Relaxed structures: VPt2Se6

In VPt2Se6, every Se atom was replaced by S or Te. Each began in the structure of VPt2Se6, and the atoms and the lattice relaxed within its symmetry.

VPt2Se6 (C2/m), spin-polarized, relaxed in r2SCAN+rVV10 (VASP):
{"group": "C2/m", "cell": {"a": 19.131, "b": 3.678, "c": 5.362, "beta": 90.33}, "sites": [["Pt", "4i", 0.1659, 0, 0.9982], ["Se", "4i", 0.0542, 0, 0.7381], ["Se", "4i", 0.113, 0.5, 0.2529], ["Se", "4i", 0.2221, 0.5, 0.7541], ["V", "2b", 0, 0.5, 0]]}

VPt2Se6 (C2/m), spin-polarized, relaxed in LDA (SIESTA):
{"group": "C2/m", "cell": {"a": 18.701, "b": 3.624, "c": 5.225, "beta": 90.13}, "sites": [["Pt", "4i", 0.1647, 0, 0.0033], ["Se", "4i", 0.0524, 0, 0.2726], ["Se", "4i", 0.1103, 0.5, 0.7346], ["Se", "4i", 0.2232, 0.5, 0.2584], ["V", "2b", 0, 0.5, 0]]}

VPt2S6 (C2/m), spin-polarized, relaxed in r2SCAN+rVV10 (VASP):
{"group": "C2/m", "cell": {"a": 18.127, "b": 3.489, "c": 5.223, "beta": 90.06}, "sites": [["Pt", "4i", 0.1655, 0, 0.0015], ["S", "4i", 0.054, 0, 0.2544], ["S", "4i", 0.1116, 0.5, 0.7533], ["S", "4i", 0.2229, 0.5, 0.2392], ["V", "2b", 0, 0.5, 0]]}

VPt2S6 (C2/m), spin-polarized, relaxed in LDA (SIESTA):
{"group": "C2/m", "cell": {"a": 17.824, "b": 3.44, "c": 4.912, "beta": 90.08}, "sites": [["Pt", "4i", 0.1645, 0, 0.0026], ["S", "4i", 0.0525, 0, 0.2717], ["S", "4i", 0.1097, 0.5, 0.7364], ["S", "4i", 0.2231, 0.5, 0.255], ["V", "2b", 0, 0.5, 0]]}

VPt2Te6 (C2/m), spin-polarized, relaxed in r2SCAN+rVV10 (VASP):
{"group": "C2/m", "cell": {"a": 20.957, "b": 3.961, "c": 5.596, "beta": 90.27}, "sites": [["Pt", "4i", 0.1674, 0, 0.9945], ["Te", "4i", 0.0574, 0, 0.7324], ["Te", "4i", 0.1135, 0.5, 0.2505], ["Te", "4i", 0.2231, 0.5, 0.751], ["V", "2b", 0, 0.5, 0]]}

VPt2Te6 (C2/m), spin-polarized, relaxed in LDA (SIESTA):
{"group": "C2/m", "cell": {"a": 20.31, "b": 3.923, "c": 5.548, "beta": 90.04}, "sites": [["Pt", "4i", 0.166, 0, 0.0047], ["Te", "4i", 0.0539, 0, 0.271], ["Te", "4i", 0.1115, 0.5, 0.74], ["Te", "4i", 0.2229, 0.5, 0.2572], ["V", "2b", 0, 0.5, 0]]}

VPt2S6 (C2/m), held on the lattice of VPt2Se6, spin-polarized, relaxed in PBE+D3(BJ) (VASP):
{"group": "C2/m", "cell": {"a": 19.058, "b": 3.658, "c": 5.173, "beta": 90.29}, "sites": [["Pt", "4i", 0.167, 0, 0.9961], ["S", "4i", 0.0554, 0, 0.7612], ["S", "4i", 0.1124, 0.5, 0.228], ["S", "4i", 0.2226, 0.5, 0.7701], ["V", "2b", 0, 0.5, 0]]}

VPt2S6 (C2/m), held on the lattice of VPt2Se6, spin-polarized, relaxed in r2SCAN+rVV10 (VASP):
{"group": "C2/m", "cell": {"a": 19.131, "b": 3.678, "c": 5.362, "beta": 90.32}, "sites": [["Pt", "4i", 0.1675, 0, 0.9971], ["S", "4i", 0.0565, 0, 0.7716], ["S", "4i", 0.1139, 0.5, 0.2194], ["S", "4i", 0.2223, 0.5, 0.7785], ["V", "2b", 0, 0.5, 0]]}

VPt2S6 (C2/m), held on the lattice of VPt2Se6, spin-polarized, relaxed in LDA (SIESTA):
{"group": "C2/m", "cell": {"a": 18.7, "b": 3.624, "c": 5.225, "beta": 90.13}, "sites": [["Pt", "4i", 0.1666, 0, 0.004], ["S", "4i", 0.055, 0, 0.2379], ["S", "4i", 0.1115, 0.5, 0.7728], ["S", "4i", 0.2229, 0.5, 0.228], ["V", "2b", 0, 0.5, 0]]}
